Relaxed structures: HfO2

Films of HfO2 with (010) faces were cut to different thicknesses. Each has the bulk's composition, and bare surfaces. The in-plane lattice was held at the bulk's, and all atoms relaxed.

The (010) surface of HfO2 (Pca21), 5.1 Å film, relaxed in PBE (VASP):
12
Lattice="5.2676 0 0 0 5.0792 0 0 0 17.3844" pbc="T T F"
O 1.748 0.472 6.595
O 0.886 3.011 6.595
Hf 0.382 1.429 7.627
Hf 2.252 3.969 7.627
O 4.038 0.065 8.25
O 3.863 2.604 8.25
O 1.404 0.065 9.135
O 1.23 2.604 9.135
Hf 3.015 1.429 9.757
Hf 4.886 3.969 9.757
O 4.382 0.472 10.79
O 3.519 3.011 10.79

The (010) surface of HfO2 (Pca21), 15.2 Å film, relaxed in PBE (VASP):
36
Lattice="5.2676 0 0 0 5.0792 0 0 0 27.523" pbc="T T F"
O 1.753 0.419 6.59
O 0.88 2.959 6.59
Hf 0.347 1.369 7.614
Hf 2.287 3.909 7.614
O 3.954 0.086 8.433
O 3.948 2.625 8.433
O 1.305 2.514 9.051
O 1.329 5.053 9.051
Hf 2.873 1.313 9.884
Hf 5.028 3.852 9.884
O 4.583 0.631 10.87
O 3.319 3.17 10.87
O 1.959 0.674 11.62
O 0.675 3.214 11.62
Hf 0.197 1.355 12.591
Hf 2.437 3.894 12.591
O 3.869 0.077 13.554
O 4.032 2.616 13.554
O 1.235 0.077 13.969
O 1.398 2.616 13.969
Hf 2.831 1.355 14.932
Hf 5.07 3.894 14.932
O 4.592 0.674 15.903
O 3.309 3.214 15.903
O 1.949 0.631 16.653
O 0.685 3.17 16.653
Hf 0.239 1.313 17.639
Hf 2.395 3.852 17.639
O 3.939 2.514 18.472
O 3.963 5.053 18.472
O 1.32 0.086 19.09
O 1.314 2.625 19.09
Hf 2.98 1.369 19.909
Hf 4.921 3.909 19.909
O 4.387 0.419 20.933
O 3.514 2.959 20.933
